Computed properties of InBNAs (P-6m2)

InBNAs was derived from AlBNP (P-6m2; itself made from BN by substitution) by replacing P by As, then replacing Al by In.

The geometry is from PBE+D3(BJ) (420 eV cutoff) under symmetry constraints. Values from the machine-learned potential PET-MAD-S 1.6+D3(BJ) and r2SCAN+D3(BJ) follow a separate relaxation.

Computing times, on virtual CPUs of a shared Intel Xeon (Granite Rapids) server
Method | k-points | One run
PBE+D3(BJ) | 10×10×4 | 25 s on 1 CPU
r2SCAN+D3(BJ) | 10×10×4 | 18 s on 1 CPU
PET-MAD-S 1.6+D3(BJ) | n/a | under 1 s on 1 CPU
One run is the wall time to compute the 4-atom cell from scratch, at fixed geometry with those k-points, plus any analysis of its bands, orbitals and charges, which differs between methods.

A machine-learned potential finds that this structure, once disturbed, distorts and gains at least 407 meV per atom.

The crystal is hexagonal (P-6m2). Its primitive cell in extended XYZ format, in Å:
4
Lattice="1.7417 0 3.0167 1.7417 0 -3.0167 0 6.8404 0" pbc="T T T"
B 0 0 0
N 1.742 3.42 1.006
In 0 3.42 0
As 1.742 0 -1.006

In has 3 N at 2.01 Å; B has 3 As at 2.01 Å.

At 0 K, PBE+D3(BJ) finds it unstable, with imaginary vibration at the zone centre (down to 86i cm⁻¹), though r2SCAN+D3(BJ) finds no imaginary vibration at the zone centre. In PBE+D3(BJ) it is unstable against its elements.

Property | PBE+D3(BJ) | PET-MAD-S 1.6+D3(BJ) | r2SCAN+D3(BJ)
Formation energy (eV/atom) | 0.501 | 0.323 | 0.373
Volume per atom (Å³) | 17.97 | 17.52 | 18.30
Bulk modulus (GPa) | 65 | 68 | n/a
Highest TO phonon at Γ (cm⁻¹) | 722 | 734 | 741

It has no band gap in PBE+D3(BJ).